Monoclinic Sc4O3SeS2 from first principles

Sc4O3SeS2 was built from Sc4O3S3 (R32; itself made from Al2O3 by substitution) by replacing 33.3% of the S by Se in an ordered pattern.

How was it computed?
Structure relaxed by PBE in our DFT code. Also run on that structure: the hybrid HSE06 (VASP). Relaxed separately: the machine-learned potential SevenNet-l3i5 and r2SCAN (our DFT code).

Computing times, on virtual CPUs of a shared Intel Xeon (Granite Rapids) server
Method | k-points | One run
PBE (our DFT code) | 6×6×6 | 2.4 min on 1 CPU
r2SCAN (our DFT code) | 6×6×6 | 1.9 min on 1 CPU
HSE06 (VASP) | 3×3×3 | not given
SevenNet-l3i5 | n/a | under 1 s on 1 CPU
One run is the wall time to compute the 10-atom cell from scratch, at fixed geometry with those k-points, plus any analysis of its bands, orbitals and charges, which differs between methods.

The formation energy's elemental references include the S8 molecule.

What does the calculation predict?
Property | PBE | HSE06 | SevenNet-l3i5 | r2SCAN
Band gap (eV) | 1.08 | 2.10 | n/a | 1.43
Formation energy (eV/atom) | −2.441 | n/a | −2.459 | −2.725
Volume per atom (Å³) | 16.54 | n/a | 16.55 | 16.32
Bulk modulus (GPa) | 109 | n/a | 98 | n/a
Harmonic-mean hole mass (m_e) | 0.69 | n/a | n/a | n/a
Shear modulus (GPa) | 43 | n/a | 33 | n/a

In PBE the gap is indirect; the valence edge is mainly S p and Se p; the conduction edge is mainly Sc d.

What is known of its stability?
At 0 K, PBE finds no imaginary vibration at the zone centre.

Where are the atoms?
The crystal is monoclinic (C2). Its primitive cell in fractional coordinates:
a, b, c = 6.436, 6.536, 6.436 Å; α, β, γ = 54.21°, 54.09°, 54.21°
O 0.7003 0.2982 0.9994
O 0.3028 0 0.6972
O 0.0006 0.7018 0.2997
Se 0.1872 0.5 0.8128
S 0.5078 0.7963 0.1984
S 0.8016 0.2037 0.4922
Sc 0.9012 0.9386 0.9042
Sc 0.0958 0.0614 0.0988
Sc 0.3787 0.3713 0.376
Sc 0.624 0.6287 0.6213